Monoclinic Nb4CN from first principles

This crystal was modelled from Ta4CN (C2/m) by replacing Ta by Nb.

r2SCAN: meta-GGA DFT (our DFT code), gave the structure
PBEsol: plane-wave DFT (our DFT code), relaxed for itself

Computing times, on virtual CPUs of a shared AMD EPYC server
Method | k-points | One run
r2SCAN (our DFT code) | 11×7×11 | 1.7 min on 1 CPU
PBEsol (our DFT code) | 11×7×11 | 62 s on 1 CPU
MS-PBEl (VASP) | 11×7×11 | not given
revTPSS (VASP) | 11×7×11 | not given
HSE06 (our DFT code) | 9×6×9 | 70 s on 4 CPUs
PBEsol+DMFT (w2dynamics) | 12×8×12 | not given
One run is the wall time to compute the 6-atom cell from scratch, at fixed geometry with those k-points, plus any analysis of its bands, orbitals and charges, which differs between methods. DMFT's k-points and times are for primitive cells, which can have fewer atoms, and one run covers its bands and all the iterations of its loop.

The formation energy's elemental references include diamond-cubic C. The plasma energy is the unscreened one, from the bands' slopes on the Fermi surface, which was sampled on a fine grid of its own, and not on the k-mesh. It is not the plasmon's energy, which is shifted by transitions between bands. Among metals that have been measured, Drude fits to optical data mostly come within 10% of such values for simple and noble metals. They are up to about 40% lower for transition metals and their compounds, and lower still for strongly correlated ones. The mean over directions is a root mean square. The resistivity is only the part that phonons cause in a perfect, ordered crystal, by the Boltzmann equation with harmonic phonons and no thermal expansion. In tests, half of 74 compounds measured 1.1 to 2 times r2SCAN's value, or 1.2 to 2.1 times PBEsol's, in part from their defects. A quarter measured more, carbides often several times as much, and a few about a third less than was computed. The mean over directions is the inverse of the mean conductivity, and is near a polycrystal's value.

Method | Formation energy (eV/atom) | Volume per atom (Å³) | Resistivity from phonons at 300 K (mean over directions), in μΩ cm | Drude plasma energy (mean over directions), in eV
r2SCAN | −0.792 | 13.89 | 21.2 | 4.96
PBEsol | −0.767 | 13.62 | 19.9 | 4.74

It has no band gap in r2SCAN, and the states at the Fermi level are mainly Nb d. It has none in HSE06 either. Dynamical mean-field theory (PBEsol+DMFT in w2dynamics; U = 3.1 eV and J = 0.48 eV on Nb d; a static U of 6 eV on N p) describes the paramagnet at 600 K. Such results depend on U and J, and some true Mott insulators stay metals. The paramagnet is a Fermi liquid. It has a mass enhancement of 1.1 and no large unscreened d moment.

At 0 K, r2SCAN finds no imaginary vibration in a supercell of 192 atoms.

The crystal is monoclinic (C2/m). Its primitive cell in POSCAR format:
Nb4CN
1.0
0 3.1288 0
-2.6088 0 4.7493
5.6134 -1.5644 -0.0082
C N Nb
1 1 4
Direct
0 0 0
0.5 0.5 0
0.125 0.7923 0.25
0.875 0.2077 0.75
0.3754 0.7081 0.7508
0.6246 0.2919 0.2492